Computed properties of ZnPb2HfO5 (P3m1)

This crystal was built from ZnGe2SnO5 (P3m1; itself made from Ge2Sb2Te5 by substitution) by replacing Ge by Pb, then replacing Sn by Hf.

How was it computed?
Structure relaxed by rev-vdW-DF2 in the program VASP.

Computing times, on virtual CPUs of a shared server
Method | k-points | One run
rev-vdW-DF2 (VASP) | 10×10×2 | 2.6 min on 2 CPUs
One run is the wall time to compute the 9-atom cell from scratch, at fixed geometry with those k-points, plus any analysis of its bands, orbitals and charges, which differs between methods.

Spin-orbit coupling is left out of the properties listed below, though the crystal holds Pb.

Where are the atoms?
The crystal is trigonal, P3m1 (No. 156), with a = 3.337 Å, c = 14.879 Å. Its sites are O 1a (0, 0, 0.0229), 1c (2/3, 1/3, 0.2971), 1b (1/3, 2/3, 0.7585), 1b (1/3, 2/3, 0.4189), 1c (2/3, 1/3, 0.5906); Zn 1a (0, 0, 0.6075); Pb 1b (1/3, 2/3, 0.1024), 1c (2/3, 1/3, 0.8377); Hf 1a (0, 0, 0.3645). Hf has 6 O at 2.09 to 2.17 Å; Zn has 3 O at 1.94 Å; Pb has 3 O at 2.26 Å.

What does the calculation predict?
Band gap (eV): rev-vdW-DF2 gives 0.12
Formation energy (eV/atom): rev-vdW-DF2 gives −1.846
Volume per atom (Å³): rev-vdW-DF2 gives 15.94